Computed properties of LaAuSTe (R-3m)

The starting structure is a calculated one from the Alexandria database (agm005216977).

The geometry is from rVV10 (our DFT code, 420 eV cutoff) under symmetry constraints. Values from r2SCAN+D3(BJ) (VASP) follow a separate relaxation.

Computing times, on virtual CPUs of a shared Intel Xeon server
Method | k-points | One run
rVV10 (our DFT code) | 8×8×8 | 1.7 min on 2 CPUs
r2SCAN+D3(BJ) (VASP) | 8×8×8 | not given
HSE06+D3(BJ) (our DFT code) | 8×8×8 | 2.1 min on 16 CPUs
HSE12s (our DFT code) | 8×8×8 | 2.4 min on 16 CPUs
One run is the wall time to compute the 8-atom cell from scratch, at fixed geometry with those k-points, plus any analysis of its bands, orbitals and charges, which differs between methods.

The formation energy's elemental references include the S8 molecule. The density of states is a broadened average over interpolated bands, and can be 20% or more from the value at the Fermi level itself. The geometry comes from the rVV10 functional, which tends to make lattice constants too large, by up to about 3%.

The crystal is trigonal (R-3m). Its primitive cell in POSCAR format:
LaAuSTe
1.0
2.3686 4.1025 0
-2.3686 4.1025 0
0 -2.735 12.1136
S Te La Au
2 2 2 2
Direct
0.195 0.195 0.5849
0.805 0.805 0.4151
0.3808 0.3808 0.1425
0.6192 0.6192 0.8575
0.114 0.114 0.3421
0.886 0.886 0.6579
0.2804 0.2804 0.8411
0.7196 0.7196 0.1589

Method | Formation energy (eV/atom) | Volume per atom (Å³) | Density of states at E_F (states/eV per atom) | Highest phonon at Γ (cm⁻¹)
rVV10 | −1.266 | 29.43 | 0.03 | 240
r2SCAN+D3(BJ) | −1.434 | 28.10 | 0.02 | n/a

It has no band gap in rVV10.

At 0 K, rVV10 finds a vibration that is very soft or unstable.